Relaxed structures: VPd2

Films of VPd2 with (100) faces were cut to different thicknesses. Each has the bulk's composition, and bare surfaces. The in-plane lattice was held at the bulk's, and all atoms relaxed.

The (100) surface of VPd2 (Immm), 4.0 Å film, spin-polarized, relaxed in PBEsol:
9
Lattice="8.1859 0 0 0 3.7598 0 0 0 15.6997" pbc="T T F"
Pd 1.343 1.88 6.51
Pd 6.843 1.88 6.51
V 4.093 1.88 6.789
V 0 0 7.85
Pd 2.701 0 7.85
Pd 5.484 0 7.85
V 4.093 1.88 8.911
Pd 1.343 1.88 9.19
Pd 6.843 1.88 9.19

The (100) surface of VPd2 (Immm), 6.7 Å film, spin-polarized, relaxed in PBEsol:
15
Lattice="8.1859 0 0 0 3.7598 0 0 0 18.3995" pbc="T T F"
Pd 1.349 1.88 6.512
Pd 6.837 1.88 6.512
V 4.093 1.88 6.789
V 0 0 7.817
Pd 2.752 0 7.774
Pd 5.434 0 7.774
Pd 1.334 1.88 9.2
V 4.093 1.88 9.2
Pd 6.851 1.88 9.2
V 0 0 10.582
Pd 2.752 0 10.626
Pd 5.434 0 10.626
V 4.093 1.88 11.61
Pd 1.349 1.88 11.887
Pd 6.837 1.88 11.887

The (100) surface of VPd2 (Immm), 9.4 Å film, relaxed in PBEsol:
21
Lattice="8.1859 0 0 0 3.7598 0 0 0 21.0992" pbc="T T F"
Pd 1.35 1.88 6.531
Pd 6.836 1.88 6.531
V 4.093 1.88 6.851
Pd 2.746 0 7.784
Pd 5.44 0 7.784
V 0 0 7.874
Pd 1.33 1.88 9.205
V 4.093 1.88 9.186
Pd 6.856 1.88 9.205
V 0 0 10.55
Pd 2.763 0 10.55
Pd 5.423 0 10.55
Pd 1.33 1.88 11.894
V 4.093 1.88 11.913
Pd 6.856 1.88 11.894
V 0 0 13.225
Pd 2.746 0 13.316
Pd 5.44 0 13.316
V 4.093 1.88 14.248
Pd 1.35 1.88 14.568
Pd 6.836 1.88 14.568

The (100) surface of VPd2 (Immm), 12.1 Å film, relaxed in PBEsol:
27
Lattice="8.1859 0 0 0 3.7598 0 0 0 23.7989" pbc="T T F"
Pd 1.353 1.88 6.526
Pd 6.833 1.88 6.526
V 4.093 1.88 6.85
Pd 2.747 0 7.791
Pd 5.439 0 7.791
V 0 0 7.868
Pd 1.324 1.88 9.202
V 4.093 1.88 9.186
Pd 6.862 1.88 9.202
V 0 0 10.573
Pd 2.765 0 10.556
Pd 5.421 0 10.556
Pd 1.331 1.88 11.899
V 4.093 1.88 11.899
Pd 6.855 1.88 11.899
V 0 0 13.226
Pd 2.765 0 13.243
Pd 5.421 0 13.243
Pd 1.324 1.88 14.596
V 4.093 1.88 14.613
Pd 6.862 1.88 14.596
V 0 0 15.931
Pd 2.747 0 16.008
Pd 5.439 0 16.008
V 4.093 1.88 16.949
Pd 1.353 1.88 17.273
Pd 6.833 1.88 17.273
